Relaxed structures: V3S2

Hydrostatic pressure was applied to V3S2. The atoms and the lattice relaxed at each pressure.

V3S2 (I4/mmm), relaxed in vdW-DF-cx (VASP):
{"group": "I4/mmm", "cell": {"a": 3.074, "c": 15.031}, "sites": [["S", "4e", 0, 0, 0.1627], ["V", "2a", 0, 0, 0], ["V", "4e", 0, 0, 0.4035]]}

V3S2 (I4/mmm), relaxed in BEEF-vdW (VASP):
{"group": "I4/mmm", "cell": {"a": 3.103, "c": 16.076}, "sites": [["S", "4e", 0, 0, 0.1532], ["V", "2a", 0, 0, 0], ["V", "4e", 0, 0, 0.4094]]}

V3S2 (I4/mmm), relaxed in HSE06+D3(BJ) (our DFT code):
{"group": "I4/mmm", "cell": {"a": 3.033, "c": 13.837}, "sites": [["S", "4e", 0, 0, 0.1726], ["V", "2a", 0, 0, 0], ["V", "4e", 0, 0, 0.3919]]}

V3S2 (I4/mmm), at 1.5 GPa, relaxed in r2SCAN+D3(BJ) (our DFT code):
{"group": "I4/mmm", "cell": {"a": 3.067, "c": 14.845}, "sites": [["S", "4e", 0, 0, 0.1637], ["V", "2a", 0, 0, 0], ["V", "4e", 0, 0, 0.4011]]}

V3S2 (I4/mmm), at 1.5 GPa, relaxed in rVV10 (our DFT code):
{"group": "I4/mmm", "cell": {"a": 3.109, "c": 15.376}, "sites": [["S", "4e", 0, 0, 0.161], ["V", "2a", 0, 0, 0], ["V", "4e", 0, 0, 0.4048]]}

V3S2 (I4/mmm), at 1.5 GPa, relaxed in BEEF-vdW (VASP):
{"group": "I4/mmm", "cell": {"a": 3.094, "c": 15.494}, "sites": [["S", "4e", 0, 0, 0.1586], ["V", "2a", 0, 0, 0], ["V", "4e", 0, 0, 0.4059]]}

V3S2 (I4/mmm), at 1.5 GPa, relaxed in r2SCAN+rVV10 (our DFT code):
{"group": "I4/mmm", "cell": {"a": 3.075, "c": 15.06}, "sites": [["S", "4e", 0, 0, 0.1619], ["V", "2a", 0, 0, 0], ["V", "4e", 0, 0, 0.4027]]}

V3S2 (I4/mmm), at 1.5 GPa, relaxed in HSE06+D3(BJ) (our DFT code):
{"group": "I4/mmm", "cell": {"a": 3.026, "c": 13.742}, "sites": [["S", "4e", 0, 0, 0.1735], ["V", "2a", 0, 0, 0], ["V", "4e", 0, 0, 0.3912]]}

V3S2 (I4/mmm), at 3 GPa, relaxed in r2SCAN+D3(BJ) (our DFT code):
{"group": "I4/mmm", "cell": {"a": 3.06, "c": 14.633}, "sites": [["S", "4e", 0, 0, 0.1656], ["V", "2a", 0, 0, 0], ["V", "4e", 0, 0, 0.3995]]}

V3S2 (I4/mmm), at 3 GPa, relaxed in rVV10 (our DFT code):
{"group": "I4/mmm", "cell": {"a": 3.1, "c": 15.158}, "sites": [["S", "4e", 0, 0, 0.1629], ["V", "2a", 0, 0, 0], ["V", "4e", 0, 0, 0.4034]]}

V3S2 (I4/mmm), at 3 GPa, relaxed in BEEF-vdW (VASP):
{"group": "I4/mmm", "cell": {"a": 3.085, "c": 15.208}, "sites": [["S", "4e", 0, 0, 0.1612], ["V", "2a", 0, 0, 0], ["V", "4e", 0, 0, 0.4041]]}

V3S2 (I4/mmm), at 3 GPa, relaxed in r2SCAN+rVV10 (our DFT code):
{"group": "I4/mmm", "cell": {"a": 3.068, "c": 14.826}, "sites": [["S", "4e", 0, 0, 0.164], ["V", "2a", 0, 0, 0], ["V", "4e", 0, 0, 0.401]]}

V3S2 (I4/mmm), at 3 GPa, relaxed in HSE06+D3(BJ) (our DFT code):
{"group": "I4/mmm", "cell": {"a": 3.02, "c": 13.658}, "sites": [["S", "4e", 0, 0, 0.1743], ["V", "2a", 0, 0, 0], ["V", "4e", 0, 0, 0.3906]]}

V3S2 (I4/mmm), at 6 GPa, relaxed in r2SCAN+D3(BJ) (our DFT code):
{"group": "I4/mmm", "cell": {"a": 3.047, "c": 14.296}, "sites": [["S", "4e", 0, 0, 0.1687], ["V", "2a", 0, 0, 0], ["V", "4e", 0, 0, 0.3968]]}

V3S2 (I4/mmm), at 6 GPa, relaxed in rVV10 (our DFT code):
{"group": "I4/mmm", "cell": {"a": 3.085, "c": 14.815}, "sites": [["S", "4e", 0, 0, 0.1659], ["V", "2a", 0, 0, 0], ["V", "4e", 0, 0, 0.4011]]}

V3S2 (I4/mmm), at 6 GPa, relaxed in vdW-DF-cx (VASP):
{"group": "I4/mmm", "cell": {"a": 3.047, "c": 14.182}, "sites": [["S", "4e", 0, 0, 0.1706], ["V", "2a", 0, 0, 0], ["V", "4e", 0, 0, 0.3966]]}

V3S2 (I4/mmm), at 6 GPa, relaxed in BEEF-vdW (VASP):
{"group": "I4/mmm", "cell": {"a": 3.07, "c": 14.801}, "sites": [["S", "4e", 0, 0, 0.1649], ["V", "2a", 0, 0, 0], ["V", "4e", 0, 0, 0.4013]]}

V3S2 (I4/mmm), at 6 GPa, relaxed in r2SCAN+rVV10 (our DFT code):
{"group": "I4/mmm", "cell": {"a": 3.055, "c": 14.461}, "sites": [["S", "4e", 0, 0, 0.1673], ["V", "2a", 0, 0, 0], ["V", "4e", 0, 0, 0.3981]]}

V3S2 (I4/mmm), at 6 GPa, relaxed in HSE06+D3(BJ) (our DFT code):
{"group": "I4/mmm", "cell": {"a": 3.008, "c": 13.521}, "sites": [["S", "4e", 0, 0, 0.1756], ["V", "2a", 0, 0, 0], ["V", "4e", 0, 0, 0.3897]]}

V3S2 (I4/mmm), at 6 GPa, relaxed in optB88-vdW (CP2K):
{"group": "I4/mmm", "cell": {"a": 3.079, "c": 14.689}, "sites": [["S", "4e", 0, 0, 0.1665], ["V", "2a", 0, 0, 0], ["V", "4e", 0, 0, 0.4004]]}
